Relaxed structures: LaCe2Fe3Ge9

Biaxial strain was applied to LaCe2Fe3Ge9 in the (001) plane. Positive strain is tensile. Indices refer to the conventional cell of the ordered crystal (Fmm2). On the tetragonal axes of the simpler crystal in which La and Ce aren't told apart, (001) is of the type {001}. The atoms and the rest of the lattice relaxed, so that the only stress is the imposed one.

LaCe2Fe3Ge9 (Fmm2), +0.5% biaxial strain in the (001) plane, relaxed in r2SCAN:
{"group": "Fmm2", "cell": {"a": 6.093, "b": 18.287, "c": 9.871}, "sites": [["Ce", "8c", 0, 0.166, 0.5001], ["Fe", "4a", 0, 0, 0.6741], ["Fe", "8c", 0, 0.1676, 0.175], ["Ge", "4a", 0, 0, 0.4463], ["Ge", "8b", 0.25, 0.25, 0.2647], ["Ge", "8c", 0, 0.1685, 0.9476], ["Ge", "16e", 0.2474, 0.0848, 0.7648], ["La", "4a", 0, 0, 0.0081]]}

LaCe2Fe3Ge9 (Fmm2), +0.5% biaxial strain in the (001) plane, relaxed in PBEsol:
{"group": "Fmm2", "cell": {"a": 6.046, "b": 18.147, "c": 9.783}, "sites": [["Ce", "8c", 0, 0.1661, 0.4976], ["Fe", "4a", 0, 0, 0.3265], ["Fe", "8c", 0, 0.1675, 0.8254], ["Ge", "4a", 0, 0, 0.5555], ["Ge", "8b", 0.25, 0.25, 0.2352], ["Ge", "8c", 0, 0.1684, 0.0538], ["Ge", "16e", 0.2476, 0.0846, 0.2352], ["La", "4a", 0, 0, 0.9907]]}

LaCe2Fe3Ge9 (Fmm2), +1% biaxial strain in the (001) plane, relaxed in r2SCAN:
{"group": "Fmm2", "cell": {"a": 6.123, "b": 18.378, "c": 9.831}, "sites": [["Ce", "8c", 0, 0.1661, 0.4999], ["Fe", "4a", 0, 0, 0.6746], ["Fe", "8c", 0, 0.1676, 0.1756], ["Ge", "4a", 0, 0, 0.4459], ["Ge", "8b", 0.25, 0.25, 0.2645], ["Ge", "8c", 0, 0.1684, 0.9472], ["Ge", "16e", 0.2472, 0.0849, 0.7647], ["La", "4a", 0, 0, 0.0085]]}

LaCe2Fe3Ge9 (Fmm2), +1% biaxial strain in the (001) plane, relaxed in PBEsol:
{"group": "Fmm2", "cell": {"a": 6.076, "b": 18.237, "c": 9.741}, "sites": [["Ce", "8c", 0, 0.1662, 0.5022], ["Fe", "4a", 0, 0, 0.6741], ["Fe", "8c", 0, 0.1674, 0.1753], ["Ge", "4a", 0, 0, 0.4441], ["Ge", "8b", 0.25, 0.25, 0.2645], ["Ge", "8c", 0, 0.1684, 0.9458], ["Ge", "16e", 0.2474, 0.0847, 0.7647], ["La", "4a", 0, 0, 0.0095]]}

LaCe2Fe3Ge9 (Fmm2), +1.5% biaxial strain in the (001) plane, relaxed in r2SCAN:
{"group": "Fmm2", "cell": {"a": 6.154, "b": 18.469, "c": 9.791}, "sites": [["Ce", "8c", 0, 0.1661, 0.4998], ["Fe", "4a", 0, 0, 0.6751], ["Fe", "8c", 0, 0.1676, 0.1762], ["Ge", "4a", 0, 0, 0.4455], ["Ge", "8b", 0.25, 0.25, 0.2643], ["Ge", "8c", 0, 0.1684, 0.9468], ["Ge", "16e", 0.247, 0.0849, 0.7647], ["La", "4a", 0, 0, 0.0088]]}

LaCe2Fe3Ge9 (Fmm2), +1.5% biaxial strain in the (001) plane, relaxed in PBEsol:
{"group": "Fmm2", "cell": {"a": 6.106, "b": 18.328, "c": 9.699}, "sites": [["Ce", "8c", 0, 0.1662, 0.5021], ["Fe", "4a", 0, 0, 0.6746], ["Fe", "8c", 0, 0.1674, 0.176], ["Ge", "4a", 0, 0, 0.4437], ["Ge", "8b", 0.25, 0.25, 0.2643], ["Ge", "8c", 0, 0.1683, 0.9455], ["Ge", "16e", 0.2472, 0.0847, 0.7646], ["La", "4a", 0, 0, 0.0099]]}

LaCe2Fe3Ge9 (Fmm2), +1.5% biaxial strain in the (001) plane, other dimensions held, relaxed in r2SCAN:
{"group": "Fmm2", "cell": {"a": 6.154, "b": 18.469, "c": 9.91}, "sites": [["Ce", "8c", 0, 0.1661, 0.4985], ["Fe", "4a", 0, 0, 0.6751], ["Fe", "8c", 0, 0.1676, 0.1762], ["Ge", "4a", 0, 0, 0.4473], ["Ge", "8b", 0.25, 0.25, 0.2642], ["Ge", "8c", 0, 0.1685, 0.9485], ["Ge", "16e", 0.2472, 0.0848, 0.7644], ["La", "4a", 0, 0, 0.0074]]}

LaCe2Fe3Ge9 (Fmm2), +1.5% biaxial strain in the (001) plane, other dimensions held, relaxed in PBEsol:
{"group": "Fmm2", "cell": {"a": 6.106, "b": 18.328, "c": 9.824}, "sites": [["Ce", "8c", 0, 0.1662, 0.5009], ["Fe", "4a", 0, 0, 0.6745], ["Fe", "8c", 0, 0.1674, 0.1758], ["Ge", "4a", 0, 0, 0.4455], ["Ge", "8b", 0.25, 0.25, 0.2642], ["Ge", "8c", 0, 0.1684, 0.9471], ["Ge", "16e", 0.2474, 0.0847, 0.7644], ["La", "4a", 0, 0, 0.0086]]}
